Relaxed structures: Ba3HfTi2O9

In Ba3HfTi2O9 at 3 GPa, every Ti atom was replaced by Zr, Nb, Sn or Pb. Each began in the structure of Ba3HfTi2O9, and the atoms and the lattice relaxed at 3 GPa within its symmetry.

Ba3HfZr2O9 (P4/mmm), at 3 GPa, relaxed in PBEsol (VASP):
{"group": "P4/mmm", "cell": {"a": 4.154, "c": 12.465}, "sites": [["Ba", "1c", 0.5, 0.5, 0], ["Ba", "2h", 0.5, 0.5, 0.3343], ["Hf", "1b", 0, 0, 0.5], ["O", "1a", 0, 0, 0], ["O", "2e", 0, 0.5, 0.5], ["O", "2g", 0, 0, 0.3348], ["O", "4i", 0, 0.5, 0.1672], ["Zr", "2g", 0, 0, 0.1673]]}

Ba3HfNb2O9 (P4/mmm), at 3 GPa, relaxed in PBEsol (VASP):
{"group": "P4/mmm", "cell": {"a": 4.08, "c": 12.28}, "sites": [["Ba", "1c", 0.5, 0.5, 0], ["Ba", "2h", 0.5, 0.5, 0.3317], ["Hf", "1b", 0, 0, 0.5], ["Nb", "2g", 0, 0, 0.1641], ["O", "1a", 0, 0, 0], ["O", "2e", 0, 0.5, 0.5], ["O", "2g", 0, 0, 0.3308], ["O", "4i", 0, 0.5, 0.1649]]}

Ba3HfSn2O9 (P4/mmm), at 3 GPa, relaxed in PBEsol (VASP):
{"group": "P4/mmm", "cell": {"a": 4.123, "c": 12.309}, "sites": [["Ba", "1c", 0.5, 0.5, 0], ["Ba", "2h", 0.5, 0.5, 0.3321], ["Hf", "1b", 0, 0, 0.5], ["O", "1a", 0, 0, 0], ["O", "2e", 0, 0.5, 0.5], ["O", "2g", 0, 0, 0.333], ["O", "4i", 0, 0.5, 0.1669], ["Sn", "2g", 0, 0, 0.1666]]}

Ba3HfPb2O9 (P4/mmm), at 3 GPa, relaxed in PBEsol (VASP):
{"group": "P4/mmm", "cell": {"a": 4.212, "c": 12.625}, "sites": [["Ba", "1c", 0.5, 0.5, 0], ["Ba", "2h", 0.5, 0.5, 0.3364], ["Hf", "1b", 0, 0, 0.5], ["O", "1a", 0, 0, 0], ["O", "2e", 0, 0.5, 0.5], ["O", "2g", 0, 0, 0.3395], ["O", "4i", 0, 0.5, 0.1701], ["Pb", "2g", 0, 0, 0.1695]]}
